Relaxed structures: SrCuSb

One point defect at a time was put into SrCuSb: Cu vacancy; Sr vacancy; Sb vacancy. The perfect cell has 24 atoms. Its lattice was held, and the atoms relaxed.

A neutral Cu vacancy in SrCuSb (P63/mmc), 24-atom cell, relaxed in r2SCAN (VASP):
{"group": "P-6m2", "cell": {"a": 9.027, "c": 8.896}, "sites": [["Cu", "1d", "1/3", "2/3", 0.5], ["Cu", "3j", 0.1648, 0.3296, 0], ["Cu", "3k", 0.333, 0.1665, 0.5], ["Sb", "1c", "1/3", "2/3", 0], ["Sb", "1f", "2/3", "1/3", 0.5], ["Sb", "3j", 0.3339, 0.1669, 0], ["Sb", "3k", 0.1671, 0.3342, 0.5], ["Sr", "2g", 0, 0, 0.2468], ["Sr", "6n", 0.5019, 0.0038, 0.2465]]}

A neutral Sr vacancy in SrCuSb (P63/mmc), 24-atom cell, relaxed in r2SCAN (VASP):
{"group": "P-3m1", "cell": {"a": 9.027, "c": 8.896}, "sites": [["Cu", "2d", "1/3", "2/3", 0.7424], ["Cu", "6i", 0.1657, 0.3314, 0.2472], ["Sb", "2d", "1/3", "2/3", 0.2477], ["Sb", "6i", 0.1661, 0.3322, 0.7512], ["Sr", "1b", 0, 0, 0.5], ["Sr", "3e", 0, 0.5, 0], ["Sr", "3f", 0, 0.5, 0.5]]}

A neutral Sr vacancy in SrCuSb (P63/mmc), 24-atom cell, relaxed in PBEsol (VASP):
{"group": "P-3m1", "cell": {"a": 8.946, "c": 8.753}, "sites": [["Cu", "2d", "1/3", "2/3", 0.7429], ["Cu", "6i", 0.166, 0.3319, 0.2479], ["Sb", "2d", "1/3", "2/3", 0.2479], ["Sb", "6i", 0.1658, 0.3316, 0.7523], ["Sr", "1b", 0, 0, 0.5], ["Sr", "3e", 0, 0.5, 0], ["Sr", "3f", 0, 0.5, 0.5]]}

A neutral Sb vacancy in SrCuSb (P63/mmc), 24-atom cell, relaxed in r2SCAN (VASP):
{"group": "P-6m2", "cell": {"a": 9.027, "c": 8.896}, "sites": [["Cu", "1d", "1/3", "2/3", 0.5], ["Cu", "1e", "2/3", "1/3", 0], ["Cu", "3j", 0.1672, 0.3345, 0], ["Cu", "3k", 0.3257, 0.1628, 0.5], ["Sb", "1c", "1/3", "2/3", 0], ["Sb", "3j", 0.3348, 0.1674, 0], ["Sb", "3k", 0.1672, 0.3344, 0.5], ["Sr", "2g", 0, 0, 0.2468], ["Sr", "6n", 0.5023, 0.0047, 0.255]]}

A neutral Sb vacancy in SrCuSb (P63/mmc), 24-atom cell, relaxed in PBEsol (VASP):
{"group": "P-6m2", "cell": {"a": 8.946, "c": 8.753}, "sites": [["Cu", "1a", 0, 0, 0], ["Cu", "1f", "2/3", "1/3", 0.5], ["Cu", "3j", 0.5006, 0.0011, 0], ["Cu", "3k", 0.1697, 0.3393, 0.5], ["Sb", "1e", "2/3", "1/3", 0], ["Sb", "3j", 0.166, 0.332, 0], ["Sb", "3k", 0.5007, 0.0013, 0.5], ["Sr", "2h", "1/3", "2/3", 0.247], ["Sr", "6n", 0.3287, 0.1643, 0.2545]]}
